Relaxed structures: MgCdZn2S4

A uniaxial stress strained MgCdZn2S4 along [11-20]. Positive strain is tensile. Indices refer to the conventional cell of the ordered crystal (R3m). The atoms and the rest of the lattice relaxed, so that the only stress is the imposed one.

MgCdZn2S4 (R3m), relaxed in LDA (SIESTA):
{"group": "R3m", "cell": {"a": 3.873, "c": 38.223}, "sites": [["Cd", "3a", 0, 0, 0.5823], ["Mg", "3a", 0, 0, 0.4164], ["S", "3a", 0, 0, 0.1058], ["S", "3a", 0, 0, 0.3526], ["S", "3a", 0, 0, 0.5174], ["S", "3a", 0, 0, 0.9415], ["Zn", "3a", 0, 0, 0.0013], ["Zn", "3a", 0, 0, 0.166]]}

MgCdZn2S4 (R3m), -1.2% uniaxial strain along [11-20], relaxed in r2SCAN (our DFT code):
{"group": "Cm", "cell": {"a": 6.855, "b": 3.891, "c": 13.195, "beta": 100.18}, "sites": [["Cd", "2a", 0.0835, 0.5, 0.7464], ["Mg", "2a", 0.4169, 0, 0.2502], ["S", "2a", 0.0174, 0.5, 0.5513], ["S", "2a", 0.1082, 0, 0.3151], ["S", "2a", 0.3503, 0, 0.0612], ["S", "2a", 0.4408, 0.5, 0.8259], ["Zn", "2a", 0.1666, 0, 0.4947], ["Zn", "2a", 0.4996, 0.5, 0.0049]]}

MgCdZn2S4 (R3m), -1.2% uniaxial strain along [11-20], relaxed in PBEsol (our DFT code):
{"group": "Cm", "cell": {"a": 6.815, "b": 3.868, "c": 13.116, "beta": 100.17}, "sites": [["Cd", "2a", 0.0834, 0.5, 0.7464], ["Mg", "2a", 0.4169, 0, 0.2499], ["S", "2a", 0.0175, 0.5, 0.552], ["S", "2a", 0.1088, 0, 0.3163], ["S", "2a", 0.3498, 0, 0.0599], ["S", "2a", 0.4405, 0.5, 0.8252], ["Zn", "2a", 0.1669, 0, 0.4959], ["Zn", "2a", 0.4994, 0.5, 0.0042]]}

MgCdZn2S4 (R3m), -1.2% uniaxial strain along [11-20], relaxed in LDA (SIESTA):
{"group": "Cm", "cell": {"a": 6.746, "b": 3.827, "c": 12.982, "beta": 100.18}, "sites": [["Cd", "2a", 0.0833, 0.5, 0.7464], ["Mg", "2a", 0.4172, 0, 0.249], ["S", "2a", 0.0173, 0.5, 0.5524], ["S", "2a", 0.1099, 0, 0.3177], ["S", "2a", 0.3488, 0, 0.0582], ["S", "2a", 0.4402, 0.5, 0.8247], ["Zn", "2a", 0.1674, 0, 0.4976], ["Zn", "2a", 0.4992, 0.5, 0.0037]]}

MgCdZn2S4 (R3m), -2.4% uniaxial strain along [11-20], relaxed in r2SCAN (our DFT code):
{"group": "Cm", "cell": {"a": 6.888, "b": 3.844, "c": 13.237, "beta": 100.39}, "sites": [["Cd", "2a", 0.0847, 0.5, 0.746], ["Mg", "2a", 0.4169, 0, 0.2499], ["S", "2a", 0.0177, 0.5, 0.5515], ["S", "2a", 0.1112, 0, 0.3155], ["S", "2a", 0.3471, 0, 0.0614], ["S", "2a", 0.4398, 0.5, 0.8263], ["Zn", "2a", 0.1681, 0, 0.4945], ["Zn", "2a", 0.4978, 0.5, 0.0046]]}

MgCdZn2S4 (R3m), -2.4% uniaxial strain along [11-20], relaxed in PBEsol (our DFT code):
{"group": "Cm", "cell": {"a": 6.849, "b": 3.821, "c": 13.158, "beta": 100.38}, "sites": [["Cd", "2a", 0.0845, 0.5, 0.746], ["Mg", "2a", 0.4172, 0, 0.2496], ["S", "2a", 0.0177, 0.5, 0.5522], ["S", "2a", 0.1121, 0, 0.3166], ["S", "2a", 0.3464, 0, 0.0602], ["S", "2a", 0.4394, 0.5, 0.8255], ["Zn", "2a", 0.1685, 0, 0.4956], ["Zn", "2a", 0.4974, 0.5, 0.0039]]}

MgCdZn2S4 (R3m), -2.4% uniaxial strain along [11-20], relaxed in LDA (SIESTA):
{"group": "Cm", "cell": {"a": 6.783, "b": 3.78, "c": 13.025, "beta": 100.39}, "sites": [["Cd", "2a", 0.0843, 0.5, 0.7459], ["Mg", "2a", 0.4178, 0, 0.2487], ["S", "2a", 0.0179, 0.5, 0.5527], ["S", "2a", 0.1138, 0, 0.3181], ["S", "2a", 0.3447, 0, 0.0585], ["S", "2a", 0.4388, 0.5, 0.8251], ["Zn", "2a", 0.1695, 0, 0.4974], ["Zn", "2a", 0.4965, 0.5, 0.0034]]}

MgCdZn2S4 (R3m), -3.6% uniaxial strain along [11-20], relaxed in r2SCAN (our DFT code):
{"group": "Cm", "cell": {"a": 6.921, "b": 3.796, "c": 13.276, "beta": 100.59}, "sites": [["Cd", "2a", 0.0858, 0.5, 0.7456], ["Mg", "2a", 0.4168, 0, 0.2496], ["S", "2a", 0.0178, 0.5, 0.5517], ["S", "2a", 0.1141, 0, 0.3158], ["S", "2a", 0.344, 0, 0.0617], ["S", "2a", 0.4388, 0.5, 0.8266], ["Zn", "2a", 0.1697, 0, 0.4942], ["Zn", "2a", 0.4961, 0.5, 0.0044]]}

MgCdZn2S4 (R3m), -3.6% uniaxial strain along [11-20], relaxed in PBEsol (our DFT code):
{"group": "Cm", "cell": {"a": 6.882, "b": 3.774, "c": 13.198, "beta": 100.58}, "sites": [["Cd", "2a", 0.0857, 0.5, 0.7456], ["Mg", "2a", 0.4172, 0, 0.2493], ["S", "2a", 0.0178, 0.5, 0.5524], ["S", "2a", 0.1152, 0, 0.317], ["S", "2a", 0.3433, 0, 0.0604], ["S", "2a", 0.4384, 0.5, 0.8259], ["Zn", "2a", 0.17, 0, 0.4954], ["Zn", "2a", 0.4957, 0.5, 0.0037]]}

MgCdZn2S4 (R3m), -3.6% uniaxial strain along [11-20], relaxed in LDA (SIESTA):
{"group": "Cm", "cell": {"a": 6.818, "b": 3.734, "c": 13.068, "beta": 100.57}, "sites": [["Cd", "2a", 0.0853, 0.5, 0.7455], ["Mg", "2a", 0.4184, 0, 0.2484], ["S", "2a", 0.0181, 0.5, 0.5529], ["S", "2a", 0.1175, 0, 0.3184], ["S", "2a", 0.3409, 0, 0.0588], ["S", "2a", 0.4375, 0.5, 0.8254], ["Zn", "2a", 0.1713, 0, 0.497], ["Zn", "2a", 0.4942, 0.5, 0.0031]]}

MgCdZn2S4 (R3m), -3.6% uniaxial strain along [11-20], other dimensions held, relaxed in r2SCAN (our DFT code):
{"group": "Cm", "cell": {"a": 6.821, "b": 3.796, "c": 13.154, "beta": 99.95}, "sites": [["Cd", "2a", 0.086, 0.5, 0.7452], ["Mg", "2a", 0.4176, 0, 0.2494], ["S", "2a", 0.0164, 0.5, 0.5516], ["S", "2a", 0.112, 0, 0.3157], ["S", "2a", 0.3456, 0, 0.0618], ["S", "2a", 0.4401, 0.5, 0.8269], ["Zn", "2a", 0.168, 0, 0.4943], ["Zn", "2a", 0.4975, 0.5, 0.0047]]}

MgCdZn2S4 (R3m), -3.6% uniaxial strain along [11-20], other dimensions held, relaxed in PBEsol (our DFT code):
{"group": "Cm", "cell": {"a": 6.781, "b": 3.774, "c": 13.073, "beta": 99.96}, "sites": [["Cd", "2a", 0.0856, 0.5, 0.7452], ["Mg", "2a", 0.4182, 0, 0.249], ["S", "2a", 0.0167, 0.5, 0.5522], ["S", "2a", 0.1132, 0, 0.3169], ["S", "2a", 0.3446, 0, 0.0606], ["S", "2a", 0.4394, 0.5, 0.8263], ["Zn", "2a", 0.1686, 0, 0.4954], ["Zn", "2a", 0.4969, 0.5, 0.0041]]}

MgCdZn2S4 (R3m), -3.6% uniaxial strain along [11-20], other dimensions held, relaxed in LDA (SIESTA):
{"group": "Cm", "cell": {"a": 6.709, "b": 3.734, "c": 12.936, "beta": 99.96}, "sites": [["Cd", "2a", 0.0853, 0.5, 0.7451], ["Mg", "2a", 0.4195, 0, 0.2482], ["S", "2a", 0.0165, 0.5, 0.5526], ["S", "2a", 0.1153, 0, 0.3181], ["S", "2a", 0.3427, 0, 0.0592], ["S", "2a", 0.439, 0.5, 0.8258], ["Zn", "2a", 0.1692, 0, 0.497], ["Zn", "2a", 0.4957, 0.5, 0.0037]]}
